Relaxed structures: WMoCuAl5

Shear strain was applied to WMoCuAl5 between [110] and [001]. The strain is the decrease of the right angle between them, in hundredths of a radian. Indices refer to the conventional cell of the ordered crystal (P4/mmm). Only the atoms relaxed in the strained cells.

WMoCuAl5 (P4/mmm), +0.75% shear strain between [110] and [001], relaxed in PBEsol (VASP):
{"group": "C2/m", "cell": {"a": 5.31, "b": 5.31, "c": 8.178, "beta": 90.43}, "sites": [["Al", "2b", 0, 0.5, 0], ["Al", "8j", 0.2498, 0.2499, 0.2617], ["Cu", "2c", 0, 0, 0.5], ["Mo", "2d", 0, 0.5, 0.5], ["W", "2a", 0, 0, 0]]}

WMoCuAl5 (P4/mmm), +1.5% shear strain between [110] and [001], relaxed in PBEsol (VASP):
{"group": "C2/m", "cell": {"a": 5.31, "b": 5.31, "c": 8.179, "beta": 90.86}, "sites": [["Al", "2b", 0, 0.5, 0], ["Al", "8j", 0.2497, 0.2498, 0.2617], ["Cu", "2c", 0, 0, 0.5], ["Mo", "2d", 0, 0.5, 0.5], ["W", "2a", 0, 0, 0]]}

WMoCuAl5 (P4/mmm), +2.25% shear strain between [110] and [001], relaxed in PBEsol (VASP):
{"group": "C2/m", "cell": {"a": 5.311, "b": 5.31, "c": 8.179, "beta": 91.29}, "sites": [["Al", "2b", 0, 0.5, 0], ["Al", "8j", 0.2495, 0.2497, 0.2617], ["Cu", "2c", 0, 0, 0.5], ["Mo", "2d", 0, 0.5, 0.5], ["W", "2a", 0, 0, 0]]}
